Relaxed structures: ZnPS3

In ZnPS3, one S atom in 18 (site 1 of 2) was replaced by Cl, Se or Bi. All runs used one cell of 30 atoms, in which the atoms and the lattice relaxed.

ZnPS3 (C2/m), relaxed in rev-vdW-DF2 (VASP):
{"group": "C2/m", "cell": {"a": 5.966, "b": 10.328, "c": 6.721, "beta": 107.13}, "sites": [["P", "4i", 0.0573, 0, 0.1723], ["S", "4i", 0.2496, 0, 0.7501], ["S", "8j", 0.2492, 0.166, 0.2521], ["Zn", "4g", 0, 0.3322, 0]]}

Se substituting for S (site 1 of 2) in ZnPS3 (C2/m), 1 in 18, relaxed in rev-vdW-DF2 (VASP):
30
Lattice="-1.0083 -5.1763 -6.4359 -1.0247 5.198 -6.4508 7.9542 -0.0033 -6.4376" pbc="T T T"
P 5.915 0.028 -18.212
S 2.953 -1.705 -14.491
S 5.938 0.022 -14.476
S 2.963 1.719 -14.496
P 3.952 0.004 -13.989
Zn 3.951 -3.437 -12.884
Zn 0.962 -1.711 -12.855
Zn 0.958 1.749 -12.872
Zn 3.949 3.453 -12.878
Zn 6.923 1.752 -12.845
P 3.953 0.006 -11.775
S 4.957 -5.173 -11.262
S 4.939 -1.707 -11.259
S 1.964 0.011 -11.275
S 4.931 1.728 -11.255
S -1.049 -1.679 -11.248
Se 0.938 1.797 -8.169
S 1.007 -1.76 -8.056
S 6.955 -1.703 -8.053
S 6.953 1.725 -8.052
S 0.964 -5.157 -8.041
S 3.988 -0.034 -8.045
P 2.002 -0.045 -7.568
Zn -1.015 -1.726 -6.457
P 1.98 0.001 -5.351
S -0.031 -3.446 -4.823
S 2.97 -1.71 -4.823
S -0.002 -0.003 -4.843
S 2.967 1.714 -4.834
P -0.009 0.011 -1.101

Bi substituting for S (site 1 of 2) in ZnPS3 (C2/m), 1 in 18, spin-polarized, relaxed in rev-vdW-DF2 (VASP):
30
Lattice="-0.9267 -5.1363 -6.4601 -1.0774 5.3351 -6.5956 7.9907 -0.0298 -6.5446" pbc="T T T"
P 5.943 0.218 -18.488
S 3.039 1.799 -14.725
S 6.094 0.217 -14.599
P 4.033 0.078 -14.233
Zn 0.987 1.86 -13.13
Zn 3.979 3.581 -13.142
Zn 6.976 1.762 -12.761
Zn 0.914 -1.822 -12.506
P 3.992 0.058 -12.013
S 4.979 -1.636 -11.467
S 1.986 0.115 -11.504
S 4.903 1.804 -11.43
S -1.15 -1.438 -11.184
Bi 0.863 2.331 -8.436
S 3.987 3.494 -8.294
S 7 -1.681 -8.202
S 6.937 1.747 -8.172
S 1.105 -1.779 -8.143
S 4.061 -0.053 -8.127
P 2.034 0.02 -7.742
Zn -0.916 -1.64 -6.642
Zn 4.928 1.789 -6.64
P 2.033 -0.017 -5.505
S 3.029 -1.725 -4.96
S 5.97 0.02 -4.956
S 0.031 -3.375 -4.901
S 0.06 -0.033 -4.909
S 3.058 1.631 -4.836
S 1.908 0.087 -1.715
P -0.034 0.059 -1.123
